Relaxed structures: ScTiO3

In ScTiO3 at 4 GPa, every Sc atom was replaced by V or La. Each began in the structure of ScTiO3, and the atoms and the lattice relaxed at 4 GPa within its symmetry.

LaTiO3 (Pm-3m), at 4 GPa, relaxed in PBEsol (Quantum ESPRESSO):
{"group": "Pm-3m", "cell": {"a": 3.883}, "sites": [["La", "1a", 0, 0, 0], ["O", "3c", 0, 0.5, 0.5], ["Ti", "1b", 0.5, 0.5, 0.5]]}
